Relaxed structures: TiO2

In strained TiO2, one Ti atom in 10 was replaced by V, Sb or Er. All runs used one cell of 30 atoms, in which the atoms and the lattice normal to the strained plane relaxed.

TiO2 (Imma), under +3% of biaxial strain in the (100) plane, relaxed in PBEsol:
{"group": "Imma", "cell": {"a": 3.675, "b": 3.886, "c": 9.839}, "sites": [["O", "4e", 0, 0.25, 0.3301], ["O", "4e", 0, 0.25, 0.9215], ["Ti", "4e", 0, 0.25, 0.119]]}

V substituting for Ti in TiO2 (Imma), under +3% of biaxial strain in the (100) plane, 1 in 10, spin-polarized, relaxed in PBEsol:
30
Lattice="-4.9194 1.9433 5.4857 4.9194 1.9433 5.4857 -4.9194 5.8288 -1.8282" pbc="T T T"
O -4.527 5.823 -0.067
O -2.001 3.877 0.018
Ti -4.972 5.827 1.81
O -2.932 5.841 1.8
O -2.932 1.931 1.857
O -0.46 1.938 3.647
O -2.001 3.895 3.64
O -4.482 5.832 3.647
Ti -2.402 5.793 3.641
O -0.452 5.818 3.648
Ti -2.371 1.924 3.684
Ti -0.047 3.918 3.659
O -2.864 1.943 5.486
O 2.958 1.943 5.486
V 4.809 1.943 5.486
O -5.371 3.898 5.496
O 0.437 3.884 5.496
Ti 2.517 3.923 5.502
Ti -4.967 5.798 5.484
O -2.895 5.83 5.474
Ti -7.29 7.791 5.459
O -5.379 7.777 5.496
O -2.005 3.894 7.317
Ti -0.053 3.889 7.333
O -4.459 5.829 7.314
Ti -2.395 5.829 7.314
O -0.448 5.829 7.314
O -2.005 7.764 7.311
O 0.393 3.893 9.21
O -2.895 5.829 9.155

Sb substituting for Ti in TiO2 (Imma), under +3% of biaxial strain in the (100) plane, 1 in 10, relaxed in PBEsol:
30
Lattice="-4.9194 1.9442 5.5927 4.9194 1.9442 5.5927 -4.9194 5.8285 -1.8628" pbc="T T T"
O -2 3.874 -0.005
O -4.46 5.837 0.042
O -2.899 1.956 1.87
Ti -4.992 5.811 1.903
O -2.899 5.817 1.86
Ti -2.375 1.943 3.674
O -0.445 1.948 3.748
O -2 3.899 3.735
Ti -0.024 3.858 3.712
O -4.476 5.837 3.729
Ti -2.469 5.767 3.736
O -0.458 5.809 3.738
O -2.913 1.944 5.593
O 2.91 1.944 5.593
Sb 4.898 1.944 5.593
O -5.377 3.908 5.585
O 0.443 3.88 5.593
Ti 2.45 3.95 5.587
O -2.912 5.819 5.602
Ti -4.943 5.859 5.611
Ti -7.294 7.774 5.649
O -5.364 7.769 5.574
Ti -0.073 3.906 7.42
O -2.002 3.887 7.46
O -4.488 5.831 7.458
Ti -2.418 5.831 7.458
O -0.457 5.831 7.458
O -2.002 7.775 7.455
O 0.459 3.88 9.28
O -2.912 5.842 9.313

Er substituting for Ti in TiO2 (Imma), under +3% of biaxial strain in the (100) plane, 1 in 10, spin-polarized, relaxed in PBEsol:
30
Lattice="-4.9194 1.9422 5.6233 4.9194 1.9422 5.6233 -4.9194 5.8292 -1.8754" pbc="T T T"
O -2.044 3.936 0.011
O -4.38 5.864 0.132
O -2.846 1.97 1.826
Ti -4.966 5.805 1.927
O -2.846 5.801 1.922
O -0.433 1.93 3.748
Ti -2.383 1.957 3.711
O -2.044 3.836 3.737
Ti -0.053 3.842 3.728
O -0.536 5.715 3.789
O -4.494 5.834 3.764
Ti -2.467 5.821 3.758
O -2.747 1.942 5.623
O 2.752 1.942 5.623
Er 4.916 1.942 5.623
O 0.426 3.88 5.607
Ti 2.452 3.893 5.613
O -5.456 3.999 5.583
O -2.934 5.792 5.649
Ti -4.973 5.872 5.643
O -5.352 7.783 5.624
Ti -7.303 7.756 5.66
Ti -0.047 3.908 7.444
O -1.984 3.907 7.528
O -4.504 5.828 7.497
Ti -2.429 5.828 7.497
O -0.442 5.828 7.497
O -1.984 7.748 7.466
O 0.54 3.85 9.239
O -2.934 5.864 9.345
